Relaxed structures: Pd8SnAs2

In Pd8SnAs2, one Pd atom in 24 (13-fold site) was replaced by Cd or Au. All runs used one cell of 33 atoms, in which the atoms and the lattice relaxed.

Cd substituting for Pd (13-fold site) in Pd8SnAs2 (P-1), 1 in 24, relaxed in r2SCAN:
33
Lattice="2.5678 -2.738 -6.3953 -2.9427 2.957 -6.4028 8.9842 5.6933 -0.0044" pbc="T T T"
Sn 8.409 5.795 -12.767
Pd 2.907 2.371 -12.637
As 6.279 3.259 -10.771
Pd 3.862 4.278 -10.541
Pd -0.365 1.457 -10.38
Pd 4.398 1.555 -10.397
Pd 1.937 1.658 -8.815
Pd 6.602 4.622 -8.659
Pd 2.501 -1.116 -8.588
As 4.2 5.657 -8.464
As 0.071 -0.088 -8.426
Cd -0.54 2.976 -7.94
Pd 4.276 3.095 -7.907
Pd 9.063 3.12 -7.893
Pd 7.553 6.44 -6.655
Pd 3.406 0.724 -6.587
Sn 6.711 2.966 -6.416
Sn 2.066 3.02 -6.345
Pd 5.159 5.17 -6.164
Pd 1.021 -0.509 -6.107
Pd -0.432 2.771 -4.953
Pd 4.406 2.784 -4.905
Pd 9.116 2.814 -4.883
As 4.448 0.207 -4.366
As 8.551 6 -4.344
Pd 6.147 6.994 -4.138
Pd 2.042 1.332 -4.036
Pd 6.693 4.24 -3.969
Pd 9.026 4.443 -2.469
Pd 4.221 4.453 -2.507
Pd 4.661 1.624 -2.281
As 2.305 2.915 -2.053
Pd 5.658 3.484 -0.277

Cd substituting for Pd (13-fold site) in Pd8SnAs2 (P-1), 1 in 24, relaxed in PBEsol:
33
Lattice="2.5735 -2.6901 -6.3823 -2.8966 2.9298 -6.3792 8.9065 5.6069 -0.0492" pbc="T T T"
Sn 8.393 5.726 -12.77
Pd 2.927 2.374 -12.624
As 6.27 3.218 -10.779
Pd 3.866 4.237 -10.525
Pd 4.39 1.55 -10.389
Pd -0.349 1.464 -10.334
Pd 1.967 1.645 -8.812
Pd 6.58 4.561 -8.678
Pd 2.513 -1.086 -8.58
As 4.193 5.602 -8.463
As 0.105 -0.068 -8.397
Cd -0.505 2.953 -7.915
Pd 4.289 3.039 -7.92
Pd 9.037 3.062 -7.927
Pd 7.515 6.342 -6.67
Pd 3.395 0.718 -6.574
Sn 6.684 2.929 -6.433
Sn 2.078 3.005 -6.351
Pd 5.139 5.109 -6.185
Pd 1.037 -0.49 -6.098
Pd -0.444 2.764 -4.921
Pd 4.378 2.76 -4.9
Pd 9.05 2.788 -4.901
As 4.426 0.195 -4.375
As 8.499 5.911 -4.379
Pd 6.108 6.901 -4.155
Pd 2.033 1.33 -4.036
Pd 6.644 4.187 -3.99
Pd 4.21 4.382 -2.537
Pd 8.971 4.371 -2.509
Pd 4.629 1.6 -2.304
As 2.279 2.898 -2.053
Pd 5.61 3.418 -0.298

Au substituting for Pd (13-fold site) in Pd8SnAs2 (P-1), 1 in 24, relaxed in r2SCAN:
33
Lattice="2.5465 -2.7449 -6.3904 -2.9345 2.9583 -6.4019 8.9369 5.7021 0.0086" pbc="T T T"
Sn 8.465 5.852 -12.746
Pd 2.878 2.393 -12.582
As 6.231 3.246 -10.759
Pd 3.826 4.273 -10.549
Pd 4.379 1.526 -10.375
Pd -0.408 1.451 -10.34
Pd 1.914 1.678 -8.83
Pd 2.461 -1.103 -8.61
Pd 6.566 4.614 -8.644
As 4.163 5.656 -8.458
As 0.074 -0.091 -8.426
Au -0.591 3.039 -7.887
Pd 4.218 3.127 -7.901
Pd 9.029 3.119 -7.87
Pd 3.391 0.753 -6.62
Pd 7.53 6.43 -6.634
Sn 1.945 2.984 -6.368
Sn 6.667 2.966 -6.407
Pd 5.135 5.178 -6.155
Pd 1.032 -0.534 -6.11
Pd -0.452 2.775 -4.899
Pd 4.352 2.799 -4.905
Pd 9.097 2.798 -4.879
As 4.383 0.226 -4.361
As 8.51 5.978 -4.33
Pd 2.02 1.325 -4.078
Pd 6.113 6.995 -4.129
Pd 6.657 4.233 -3.966
Pd 4.196 4.463 -2.485
Pd 8.959 4.434 -2.429
Pd 4.647 1.642 -2.271
As 2.314 2.846 -2.054
Pd 5.634 3.492 -0.268

Au substituting for Pd (13-fold site) in Pd8SnAs2 (P-1), 1 in 24, relaxed in PBEsol:
33
Lattice="2.5532 -2.6944 -6.3775 -2.8873 2.9298 -6.3781 8.8656 5.6178 -0.0382" pbc="T T T"
Sn 8.451 5.787 -12.755
Pd 2.903 2.391 -12.569
As 6.226 3.209 -10.767
Pd 3.834 4.236 -10.533
Pd 4.373 1.526 -10.362
Pd -0.383 1.46 -10.3
Pd 1.949 1.662 -8.826
Pd 6.549 4.559 -8.665
Pd 2.482 -1.076 -8.6
As 4.159 5.603 -8.456
As 0.107 -0.063 -8.395
Au -0.537 2.999 -7.877
Pd 4.235 3.075 -7.915
Pd 9.007 3.067 -7.905
Pd 3.387 0.748 -6.607
Pd 7.494 6.335 -6.648
Sn 6.642 2.934 -6.423
Sn 1.959 2.961 -6.368
Pd 5.119 5.122 -6.177
Pd 1.051 -0.508 -6.103
Pd -0.454 2.764 -4.878
Pd 4.323 2.783 -4.901
Pd 9.031 2.781 -4.898
As 4.365 0.217 -4.37
As 8.465 5.89 -4.367
Pd 2.016 1.32 -4.073
Pd 6.078 6.906 -4.146
Pd 6.609 4.184 -3.984
Pd 4.186 4.395 -2.514
Pd 8.912 4.365 -2.474
Pd 4.62 1.619 -2.296
As 2.295 2.821 -2.054
Pd 5.586 3.43 -0.288
